Computed properties of Ca2PtRh3 (R-3m)

This crystal was modelled from Ca2PtNi3 (R-3m) by replacing Ni by Rh.

r2SCAN: meta-GGA DFT, gave the structure
HSE06: hybrid DFT, relaxed for itself

Computing times, on virtual CPUs of a shared AMD EPYC server
Method | k-points | One run
r2SCAN | 10×10×10 | 70 s on 1 CPU
r2SCAN+SOC | 10×10×10 | 2.6 min on 4 CPUs
HSE06 | 8×8×8 | 39 s on 8 CPUs
One run is the wall time to compute the 6-atom cell from scratch, at fixed geometry with those k-points, plus any analysis of its bands, orbitals and charges, which differs between methods.

The plasma energy is the unscreened one, from the bands' slopes on the Fermi surface, which was sampled on a fine grid of its own, and not on the k-mesh. It is not the plasmon's energy, which is shifted by transitions between bands. Among metals that have been measured, Drude fits to optical data mostly come within 10% of such values for simple and noble metals. They are up to about 40% lower for transition metals and their compounds, and lower still for strongly correlated ones. The mean over directions is a root mean square. Spin-orbit coupling can matter with Pt: in tests on metals with 5d elements, it lowered the plasma energy by 5% typically and 17% at most. The resistivity is only the part that phonons cause in a perfect, ordered crystal, by the Boltzmann equation with harmonic phonons and no thermal expansion. In tests, half of 74 compounds measured 1.1 to 2 times r2SCAN's value, or 1.2 to 2.1 times PBEsol's, in part from their defects. A quarter measured more, carbides often several times as much, and a few about a third less than was computed. Spin-orbit coupling is left out, and can matter with Pt: in tests with Ta, W, Re, Ir and Pt, leaving it out put the resistivity 4 to 36% low. The mean over directions is the inverse of the mean conductivity, and is near a polycrystal's value. HSE06 tends to make a metal's bands too wide and its moments too large, so a GGA is often nearer to measurement.

data_Ca2PtRh3
_symmetry_space_group_name_H-M 'R-3m'
_symmetry_Int_Tables_number 166
_cell_length_a 5.308
_cell_length_b 5.308
_cell_length_c 13.136
_cell_angle_alpha 90
_cell_angle_beta 90
_cell_angle_gamma 120
loop_
_atom_site_label
_atom_site_fract_x
_atom_site_fract_y
_atom_site_fract_z
Ca1 0 0 0.3758
Rh1 0 0.5 0.5
Pt1 0 0 0

At 0 K, r2SCAN finds no imaginary vibration in a supercell of 48 atoms.

Formation energy (eV/atom): r2SCAN gives −0.627, HSE06 gives −0.639
Volume per atom (Å³): r2SCAN gives 17.81, HSE06 gives 17.75
Resistivity from phonons at 300 K (mean over directions), in μΩ cm: r2SCAN gives 23.4
Drude plasma energy (mean over directions), in eV: r2SCAN gives 4.74

It has no band gap in r2SCAN, and the states at the Fermi level are mainly Rh d. It has none in HSE06 either.